Trigonal Cr2MnSb3 from first principles

This crystal was derived from Cr2MnAs3 (P-3m1; itself made from CrAs by substitution) by replacing As by Sb.

PBEsol: plane-wave DFT (Quantum ESPRESSO), gave the structure
SevenNet-0: machine-learned potential, relaxed for itself

Computing times, on virtual CPUs of a shared server
Method | k-points | One run
PBEsol (Quantum ESPRESSO) | 10×10×2 | 4 min on 16 CPUs
SevenNet-0 | n/a | under 1 s on 1 CPU
One run is the wall time to compute the 12-atom cell from scratch, at fixed geometry with those k-points, plus any analysis of its bands, orbitals and charges, which differs between methods.

The density of states is a broadened average over interpolated bands, and can be 20% or more from the value at the Fermi level itself. The formation energy's elemental references include antiferromagnetic fcc Mn. The spins were started parallel, and another order may lie lower.

The crystal is trigonal (P-3m1). Its primitive cell in extended XYZ format, in Å:
12
Lattice="3.9704 0 0 -1.9852 3.4385 0 0 0 16.8642" pbc="T T T"
Cr 0 0 0
Cr 0 0 5.565
Cr 0 0 8.432
Cr 0 0 11.299
Mn 0 0 14.072
Mn 0 0 2.792
Sb 0 2.292 15.457
Sb 1.985 1.146 1.407
Sb 0 2.292 4.167
Sb 1.985 1.146 7
Sb 0 2.292 9.864
Sb 1.985 1.146 12.697

Property | PBEsol | SevenNet-0
Formation energy (eV/atom) | 0.093 | 0.002
Spin moment per atom (μB) | 1.35 | n/a
Volume per atom (Å³) | 19.19 | 20.40
Bulk modulus (GPa) | n/a | 76
Density of states within 0.4 eV of E_F (states/eV per atom) | 0.62 | n/a

It has no band gap in PBEsol, and the states at the Fermi level are mainly Cr d and Mn d.

At 0 K, SevenNet-0 finds no imaginary vibration in a supercell of 48 atoms. In PBEsol it is unstable against its elements.